Relaxed structures: HfRhCuAl

In HfRhCuAl, one Hf atom in 8 was replaced by Sc, Zr or Nb. All runs used one cell of 32 atoms, in which the atoms and the lattice relaxed.

HfRhCuAl (F-43m), relaxed in SG4 (VASP):
{"group": "F-43m", "cell": {"a": 6.207}, "sites": [["Al", "4b", 0, 0, 0.5], ["Cu", "4c", 0.25, 0.25, 0.25], ["Hf", "4a", 0, 0, 0], ["Rh", "4d", 0.25, 0.25, 0.75]]}

Sc substituting for Hf in HfRhCuAl (F-43m), 1 in 8, relaxed in r2SCAN (VASP):
{"group": "F-43m", "cell": {"a": 12.45}, "sites": [["Al", "4c", 0.25, 0.25, 0.25], ["Al", "4d", 0.25, 0.25, 0.75], ["Al", "24f", 0, 0, 0.2496], ["Cu", "16e", 0.1247, 0.1247, 0.3753], ["Cu", "16e", 0.1248, 0.1248, 0.8752], ["Hf", "4b", 0, 0, 0.5], ["Hf", "24g", 0.0001, 0.25, 0.75], ["Rh", "16e", 0.1252, 0.1252, 0.6252], ["Rh", "16e", 0.1267, 0.1267, 0.1267], ["Sc", "4a", 0, 0, 0]]}

Sc substituting for Hf in HfRhCuAl (F-43m), 1 in 8, relaxed in PBEsol (GPAW):
{"group": "F-43m", "cell": {"a": 12.437}, "sites": [["Al", "4c", 0.25, 0.25, 0.25], ["Al", "4d", 0.25, 0.25, 0.75], ["Al", "24f", 0, 0, 0.2494], ["Cu", "16e", 0.1243, 0.1243, 0.8757], ["Cu", "16e", 0.1247, 0.1247, 0.3753], ["Hf", "4b", 0, 0, 0.5], ["Hf", "24g", 0.0002, 0.25, 0.75], ["Rh", "16e", 0.1252, 0.1252, 0.6252], ["Rh", "16e", 0.1263, 0.1263, 0.1263], ["Sc", "4a", 0, 0, 0]]}

Sc substituting for Hf in HfRhCuAl (F-43m), 1 in 8, relaxed in SG4 (VASP):
{"group": "F-43m", "cell": {"a": 12.408}, "sites": [["Al", "4c", 0.25, 0.25, 0.25], ["Al", "4d", 0.25, 0.25, 0.75], ["Al", "24f", 0, 0, 0.2494], ["Cu", "16e", 0.1246, 0.1246, 0.8754], ["Cu", "16e", 0.1247, 0.1247, 0.3753], ["Hf", "4b", 0, 0, 0.5], ["Hf", "24g", 0.0001, 0.25, 0.75], ["Rh", "16e", 0.1252, 0.1252, 0.6252], ["Rh", "16e", 0.1265, 0.1265, 0.1265], ["Sc", "4a", 0, 0, 0]]}

Zr substituting for Hf in HfRhCuAl (F-43m), 1 in 8, relaxed in r2SCAN (VASP):
{"group": "F-43m", "cell": {"a": 12.464}, "sites": [["Al", "4c", 0.25, 0.25, 0.25], ["Al", "4d", 0.25, 0.25, 0.75], ["Al", "24f", 0, 0, 0.2504], ["Cu", "16e", 0.1249, 0.1249, 0.3751], ["Cu", "16e", 0.1264, 0.1264, 0.8736], ["Hf", "4b", 0, 0, 0.5], ["Hf", "24g", 0.0002, 0.25, 0.25], ["Rh", "16e", 0.125, 0.125, 0.625], ["Rh", "16e", 0.1258, 0.1258, 0.1258], ["Zr", "4a", 0, 0, 0]]}

Zr substituting for Hf in HfRhCuAl (F-43m), 1 in 8, relaxed in PBEsol (GPAW):
{"group": "F-43m", "cell": {"a": 12.451}, "sites": [["Al", "4c", 0.25, 0.25, 0.25], ["Al", "4d", 0.25, 0.25, 0.75], ["Al", "24f", 0, 0, 0.2501], ["Cu", "16e", 0.1249, 0.1249, 0.3751], ["Cu", "16e", 0.1259, 0.1259, 0.8741], ["Hf", "4b", 0, 0, 0.5], ["Hf", "24g", 0.0001, 0.25, 0.25], ["Rh", "16e", 0.125, 0.125, 0.625], ["Rh", "16e", 0.1254, 0.1254, 0.1254], ["Zr", "4a", 0, 0, 0]]}

Zr substituting for Hf in HfRhCuAl (F-43m), 1 in 8, relaxed in SG4 (VASP):
{"group": "F-43m", "cell": {"a": 12.422}, "sites": [["Al", "4c", 0.25, 0.25, 0.25], ["Al", "4d", 0.25, 0.25, 0.75], ["Al", "24f", 0, 0, 0.2501], ["Cu", "16e", 0.1249, 0.1249, 0.3751], ["Cu", "16e", 0.1262, 0.1262, 0.8738], ["Hf", "4b", 0, 0, 0.5], ["Hf", "24g", 0.0001, 0.25, 0.25], ["Rh", "16e", 0.125, 0.125, 0.625], ["Rh", "16e", 0.1257, 0.1257, 0.1257], ["Zr", "4a", 0, 0, 0]]}

Nb substituting for Hf in HfRhCuAl (F-43m), 1 in 8, relaxed in r2SCAN (VASP):
{"group": "F-43m", "cell": {"a": 12.432}, "sites": [["Al", "4c", 0.25, 0.25, 0.25], ["Al", "4d", 0.25, 0.25, 0.75], ["Al", "24f", 0, 0, 0.2495], ["Cu", "16e", 0.1244, 0.1244, 0.8756], ["Cu", "16e", 0.1246, 0.1246, 0.3754], ["Hf", "4b", 0, 0, 0.5], ["Hf", "24g", 0.0005, 0.25, 0.25], ["Nb", "4a", 0, 0, 0], ["Rh", "16e", 0.122, 0.122, 0.122], ["Rh", "16e", 0.1247, 0.1247, 0.6247]]}

Nb substituting for Hf in HfRhCuAl (F-43m), 1 in 8, relaxed in PBEsol (GPAW):
{"group": "F-43m", "cell": {"a": 12.422}, "sites": [["Al", "4c", 0.25, 0.25, 0.25], ["Al", "4d", 0.25, 0.25, 0.75], ["Al", "24f", 0, 0, 0.2494], ["Cu", "16e", 0.1241, 0.1241, 0.8759], ["Cu", "16e", 0.1247, 0.1247, 0.3753], ["Hf", "4b", 0, 0, 0.5], ["Hf", "24g", 0.0005, 0.25, 0.25], ["Nb", "4a", 0, 0, 0], ["Rh", "16e", 0.1218, 0.1218, 0.1218], ["Rh", "16e", 0.1247, 0.1247, 0.6247]]}

Nb substituting for Hf in HfRhCuAl (F-43m), 1 in 8, relaxed in SG4 (VASP):
{"group": "F-43m", "cell": {"a": 12.391}, "sites": [["Al", "4c", 0.25, 0.25, 0.25], ["Al", "4d", 0.25, 0.25, 0.75], ["Al", "24f", 0, 0, 0.2494], ["Cu", "16e", 0.1242, 0.1242, 0.8758], ["Cu", "16e", 0.1247, 0.1247, 0.3753], ["Hf", "4b", 0, 0, 0.5], ["Hf", "24g", 0.0005, 0.25, 0.25], ["Nb", "4a", 0, 0, 0], ["Rh", "16e", 0.122, 0.122, 0.122], ["Rh", "16e", 0.1247, 0.1247, 0.6247]]}
